Relaxed structures: Cr8Ru

Films of Cr8Ru with (110) faces were cut to different thicknesses. Each has the bulk's composition, and bare surfaces. The in-plane lattice was held at the bulk's, and all atoms relaxed.

The (110) surface of Cr8Ru (I4/mmm), 6.0 Å film, spin-polarized, relaxed in PBEsol (doubtful):
9
Lattice="6.1935 0 0 -0.65 2.7621 0 0 0 17.1607" pbc="T T F"
Cr 0 0 6.491
Cr 3.937 0.926 6.658
Cr 1.607 1.836 6.658
Cr 1.985 0.467 8.58
Ru -0.325 1.381 8.58
Cr 3.559 2.295 8.58
Cr 3.937 0.926 10.503
Cr 1.607 1.836 10.503
Cr 0 0 10.67

The (110) surface of Cr8Ru (I4/mmm), 6.0 Å film, spin-polarized, relaxed in r2SCAN (doubtful):
9
Lattice="6.2253 -0.0001 0 -0.6534 2.7765 0 0 0 17.1607" pbc="T T F"
Cr 0 0 6.327
Cr 4.025 0.947 6.567
Cr 1.547 1.829 6.567
Cr 1.928 0.454 8.58
Ru -0.327 1.388 8.58
Cr 3.644 2.323 8.58
Cr 4.025 0.947 10.594
Cr 1.547 1.829 10.594
Cr 0 0 10.833

The (110) surface of Cr8Ru (I4/mmm), 12.1 Å film, relaxed in PBEsol:
18
Lattice="6.1935 0 0 -0.65 2.7621 0 0 0 23.1896" pbc="T T F"
Cr 0 0 6.526
Cr 3.923 0.923 6.658
Cr 1.621 1.839 6.658
Cr 2.007 0.472 8.571
Ru -0.325 1.381 8.564
Cr 3.536 2.29 8.571
Cr 3.893 0.916 10.588
Cr 1.65 1.846 10.588
Cr 0 0 10.681
Cr -0.325 1.381 12.508
Cr 1.975 0.465 12.601
Cr 3.568 2.297 12.601
Ru 0 0 14.626
Cr 3.861 0.909 14.619
Cr 1.682 1.853 14.619
Cr 1.946 0.458 16.531
Cr 3.598 2.304 16.531
Cr -0.325 1.381 16.663

The (110) surface of Cr8Ru (I4/mmm), 12.1 Å film, relaxed in r2SCAN:
18
Lattice="6.2253 -0.0001 0 -0.6534 2.7765 0 0 0 23.1896" pbc="T T F"
Cr 0 0 6.499
Cr 3.941 0.927 6.635
Cr 1.631 1.849 6.635
Ru -0.327 1.388 8.541
Cr 2.015 0.474 8.553
Cr 3.557 2.302 8.553
Cr 3.912 0.921 10.583
Cr 1.66 1.856 10.583
Cr 0 0 10.673
Cr -0.327 1.388 12.517
Cr 1.986 0.467 12.606
Cr 3.585 2.309 12.606
Ru 0 0 14.649
Cr 3.884 0.914 14.636
Cr 1.688 1.862 14.636
Cr 1.957 0.461 16.555
Cr 3.614 2.316 16.555
Cr -0.327 1.388 16.69

The (110) surface of Cr8Ru (I4/mmm), 18.1 Å film, relaxed in PBEsol:
27
Lattice="6.1935 0 0 -0.65 2.7621 0 0 0 29.2184" pbc="T T F"
Cr 0 0 6.527
Cr 3.93 0.925 6.664
Cr 1.613 1.837 6.664
Cr 2.007 0.472 8.568
Ru -0.325 1.381 8.568
Cr 3.536 2.29 8.568
Cr 3.895 0.917 10.593
Cr 1.649 1.846 10.593
Cr 0 0 10.676
Cr -0.325 1.381 12.526
Cr 1.965 0.462 12.595
Cr 3.578 2.3 12.595
Ru 0 0 14.609
Cr 3.844 0.905 14.609
Cr 1.699 1.857 14.609
Cr 1.965 0.462 16.624
Cr 3.578 2.3 16.624
Cr -0.325 1.381 16.692
Cr 0 0 18.542
Cr 3.895 0.917 18.625
Cr 1.649 1.846 18.625
Cr 2.007 0.472 20.651
Ru -0.325 1.381 20.65
Cr 3.536 2.29 20.651
Cr 3.93 0.925 22.554
Cr 1.613 1.837 22.554
Cr 0 0 22.692

The (110) surface of Cr8Ru (I4/mmm), 18.1 Å film, relaxed in r2SCAN:
27
Lattice="6.2253 -0.0001 0 -0.6534 2.7765 0 0 0 29.2184" pbc="T T F"
Cr 0 0 6.485
Cr 3.95 0.93 6.629
Cr 1.622 1.847 6.629
Cr 2.014 0.474 8.533
Ru -0.327 1.388 8.532
Cr 3.558 2.303 8.533
Cr 3.916 0.922 10.574
Cr 1.656 1.855 10.574
Cr 0 0 10.651
Cr -0.327 1.388 12.52
Cr 1.977 0.465 12.583
Cr 3.595 2.311 12.583
Ru 0 0 14.609
Cr 3.866 0.91 14.609
Cr 1.706 1.867 14.609
Cr 1.977 0.465 16.635
Cr 3.595 2.311 16.635
Cr -0.327 1.388 16.698
Cr 0 0 18.567
Cr 3.916 0.922 18.644
Cr 1.656 1.855 18.644
Cr 2.014 0.474 20.685
Ru -0.327 1.388 20.686
Cr 3.558 2.303 20.685
Cr 3.95 0.93 22.59
Cr 1.622 1.847 22.59
Cr 0 0 22.734
